Computed properties of K2Na2ZnCd3Bi2Sb2 (Cm)

K2Na2ZnCd3Bi2Sb2 was derived from KNaCd2Sb2 (P-3m1) by making a 1 + 1 superlattice of Sb and Bi (0001) planes (on the ordered crystal's own axes), then replacing 25% of the Cd by Zn in an ordered pattern.

r2SCAN: meta-GGA DFT (VASP), gave the structure
PBEsol: plane-wave DFT (VASP), relaxed for itself
PET-OMat-S: machine-learned potential, relaxed for itself

Computing times, on virtual CPUs of a shared Intel Xeon server
Method | k-points | One run
r2SCAN (VASP) | 7×7×7 | 9.9 min on 16 CPUs
PBEsol (VASP) | 7×7×7 | 4.3 min on 12 CPUs
HSE06 (VASP) | 4×4×4 | 65 min on 16 CPUs
PET-OMat-S | n/a | under 1 s on 1 CPU
One run is the wall time to compute the 12-atom cell from scratch, at fixed geometry with those k-points, plus any analysis of its bands, orbitals and charges, which differs between methods.

Property | Method and value
Formation energy (eV/atom) | r2SCAN gives −0.404, PBEsol gives −0.281, PET-OMat-S gives −0.289
Volume per atom (Å³) | r2SCAN gives 30.48, PBEsol gives 29.70, PET-OMat-S gives 31.91
Bulk modulus (GPa) | PET-OMat-S gives 19

It has no band gap in r2SCAN.

At 0 K, PET-OMat-S finds no imaginary vibration in a supercell of 48 atoms. Its r2SCAN energy of mixing from KNaCd2BiSb and KNaZn2BiSb in the P3m1 structure is +7 meV/atom.

The crystal is monoclinic (Cm). Its primitive cell in fractional coordinates:
a, b, c = 4.771, 8.352, 10.291 Å; α, β, γ = 112.87°, 103.4°, 90°
Na 0.7531 0.7921 0.5063
Na 0.2431 0.1977 0.4863
K 0.0012 0.006 0.0025
K 0.493 0.4925 0.986
Zn 0.3563 0.0251 0.7127
Cd 0.8232 0.4937 0.6464
Cd 0.6448 0.9772 0.2896
Cd 0.1952 0.5249 0.3905
Bi 0.1233 0.7712 0.2467
Bi 0.6391 0.315 0.2782
Sb 0.8647 0.1937 0.7295
Sb 0.3627 0.711 0.7254